Relaxed structures: Ta4MoC4

Films of Ta4MoC4 with (100) faces were cut to different thicknesses. Each has the bulk's composition, and bare surfaces. Indices refer to the conventional cell of the ordered crystal (I4/m). The in-plane lattice was held at the bulk's, and all atoms relaxed.

Ta4MoC4 (I4/m), relaxed in PBEsol:
{"group": "I4/m", "cell": {"a": 6.902, "c": 4.424}, "sites": [["C", "8h", 0.0983, 0.7005, 0], ["Mo", "2a", 0, 0, 0], ["Ta", "8h", 0.1063, 0.6942, 0.5]]}

The (100) surface of Ta4MoC4 (I4/m), 3.5 Å film, relaxed in r2SCAN:
9
Lattice="4.4455 0 0 0 6.9402 0 0 0 15.7676" pbc="T T F"
C 0 0.419 6.461
Ta 2.223 0.439 6.614
C 2.223 5.404 7.213
Ta 0 5.479 7.496
Mo 2.223 3.47 7.884
Ta 0 1.461 8.271
C 2.223 1.536 8.555
Ta 2.223 6.501 9.153
C 0 6.521 9.307

The (100) surface of Ta4MoC4 (I4/m), 3.5 Å film, relaxed in PBEsol:
9
Lattice="4.4239 0 0 0 6.9016 0 0 0 15.7676" pbc="T T F"
C 0 0.432 6.466
Ta 2.212 0.46 6.62
C 2.212 5.381 7.204
Ta 0 5.448 7.484
Mo 2.212 3.451 7.884
Ta 0 1.453 8.284
C 2.212 1.52 8.564
Ta 2.212 6.441 9.148
C 0 6.469 9.301

The (100) surface of Ta4MoC4 (I4/m), 6.9 Å film, relaxed in r2SCAN:
18
Lattice="4.4455 0 0 0 6.9402 0 0 0 19.2184" pbc="T T F"
C 0 0.495 6.456
Ta 2.223 0.418 6.626
C 2.223 5.353 7.085
Ta 0 5.481 7.297
Mo 2.223 3.548 8.149
Ta 0 1.458 8.485
C 2.223 1.453 8.463
C 0 6.259 9.179
Ta 2.223 6.279 9.227
Ta 0 4.131 9.991
C 2.223 4.151 10.04
Ta 2.223 2.012 10.733
C 0 2.017 10.755
Mo 0 6.863 11.07
Ta 2.223 4.93 11.921
C 0 5.057 12.133
Ta 0 3.052 12.592
C 2.223 2.975 12.763

The (100) surface of Ta4MoC4 (I4/m), 6.9 Å film, relaxed in PBEsol:
18
Lattice="4.4239 0 0 0 6.9016 0 0 0 19.2184" pbc="T T F"
C 0 0.508 6.468
Ta 2.212 0.446 6.636
C 2.212 5.344 7.103
Ta 0 5.461 7.305
Mo 2.212 3.526 8.135
Ta 0 1.437 8.512
C 2.212 1.439 8.488
C 0 6.228 9.194
Ta 2.212 6.234 9.229
Ta 0 4.118 9.989
C 2.212 4.125 10.025
C 0 2.012 10.73
Ta 2.212 2.014 10.706
Mo 0 6.826 11.083
Ta 2.212 4.891 11.913
C 0 5.009 12.116
Ta 0 3.005 12.582
C 2.212 2.943 12.75

The (100) surface of Ta4MoC4 (I4/m), 10.4 Å film, relaxed in r2SCAN:
27
Lattice="4.4455 0 0 0 6.9402 0 0 0 22.6691" pbc="T T F"
C 0 0.527 6.439
Ta 2.223 0.461 6.607
C 2.223 5.441 7.114
Ta 0 5.512 7.324
Mo 2.223 3.602 8.092
C 2.223 1.47 8.441
Ta 0 1.397 8.513
C 0 6.287 9.246
Ta 2.223 6.287 9.263
Ta 0 4.195 10.011
C 2.223 4.158 9.995
Ta 2.223 2.05 10.61
C 0 2.083 10.615
Mo 0 0 11.335
C 0 4.858 12.054
Ta 2.223 4.89 12.06
Ta 0 2.745 12.658
C 2.223 2.782 12.674
C 0 0.653 13.423
Ta 2.223 0.653 13.406
Ta 0 5.543 14.157
C 2.223 5.47 14.228
Mo 2.223 3.338 14.577
Ta 0 1.428 15.345
C 2.223 1.5 15.555
Ta 2.223 6.48 16.062
C 0 6.413 16.23

The (100) surface of Ta4MoC4 (I4/m), 10.4 Å film, relaxed in PBEsol:
27
Lattice="4.4239 0 0 0 6.9016 0 0 0 22.6691" pbc="T T F"
C 0 0.53 6.46
Ta 2.212 0.476 6.627
C 2.212 5.413 7.137
Ta 0 5.484 7.339
Mo 2.212 3.567 8.093
Ta 0 1.385 8.529
C 2.212 1.45 8.47
Ta 2.212 6.239 9.268
C 0 6.25 9.265
C 2.212 4.133 9.995
Ta 0 4.171 10.017
Ta 2.212 2.049 10.606
C 0 2.058 10.622
Mo 0 0 11.335
C 0 4.844 12.048
Ta 2.212 4.853 12.063
Ta 0 2.731 12.652
C 2.212 2.768 12.674
C 0 0.651 13.404
Ta 2.212 0.663 13.401
Ta 0 5.517 14.14
C 2.212 5.452 14.199
Mo 2.212 3.334 14.576
Ta 0 1.418 15.33
C 2.212 1.489 15.532
Ta 2.212 6.425 16.042
C 0 6.371 16.209

The (100) surface of Ta4MoC4 (I4/m), 13.8 Å film, relaxed in r2SCAN:
36
Lattice="4.4455 0 0 0 6.9402 0 0 0 26.1199" pbc="T T F"
C 0 0.526 6.42
Ta 2.223 0.469 6.603
C 2.223 5.445 7.112
Ta 0 5.522 7.315
Mo 2.223 3.593 8.076
C 2.223 1.455 8.433
Ta 0 1.402 8.5
C 0 6.285 9.233
Ta 2.223 6.281 9.277
Ta 0 4.178 9.986
C 2.223 4.16 9.987
C 0 2.081 10.628
Ta 2.223 2.055 10.578
Mo 0 0.011 11.292
Ta 2.223 4.802 12.05
C 0 4.863 12.019
Ta 0 2.729 12.677
C 2.223 2.783 12.712
C 0 0.687 13.407
Ta 2.223 0.741 13.443
C 2.223 5.548 14.101
Ta 0 5.609 14.07
Mo 2.223 3.459 14.828
Ta 0 1.415 15.542
C 2.223 1.389 15.492
Ta 2.223 6.232 16.134
C 0 6.25 16.133
Ta 0 4.129 16.843
C 2.223 4.126 16.887
Ta 2.223 2.068 17.62
C 0 2.015 17.687
Mo 0 6.817 18.044
Ta 2.223 4.888 18.805
C 0 4.965 19.008
Ta 0 3.002 19.517
C 2.223 2.945 19.699

The (100) surface of Ta4MoC4 (I4/m), 13.8 Å film, relaxed in PBEsol:
36
Lattice="4.4239 0 0 0 6.9016 0 0 0 26.1199" pbc="T T F"
C 0 0.532 6.454
Ta 2.212 0.483 6.635
C 2.212 5.415 7.142
Ta 0 5.495 7.338
Mo 2.212 3.559 8.089
Ta 0 1.392 8.53
C 2.212 1.439 8.473
C 0 6.25 9.26
Ta 2.212 6.236 9.286
C 2.212 4.134 9.991
Ta 0 4.158 10.002
C 0 2.061 10.642
Ta 2.212 2.053 10.595
Mo 0 0.009 11.308
C 0 4.843 12.022
Ta 2.212 4.782 12.054
Ta 0 2.718 12.679
C 2.212 2.77 12.719
C 0 0.681 13.401
Ta 2.212 0.733 13.441
C 2.212 5.509 14.098
Ta 0 5.57 14.066
Mo 2.212 3.441 14.812
Ta 0 1.398 15.525
C 2.212 1.39 15.478
C 0 6.218 16.129
Ta 2.212 6.195 16.118
Ta 0 4.117 16.834
C 2.212 4.102 16.859
C 0 2.012 17.646
Ta 2.212 2.059 17.59
Mo 0 6.793 18.031
Ta 2.212 4.857 18.782
C 0 4.937 18.978
Ta 0 2.968 19.485
C 2.212 2.919 19.666
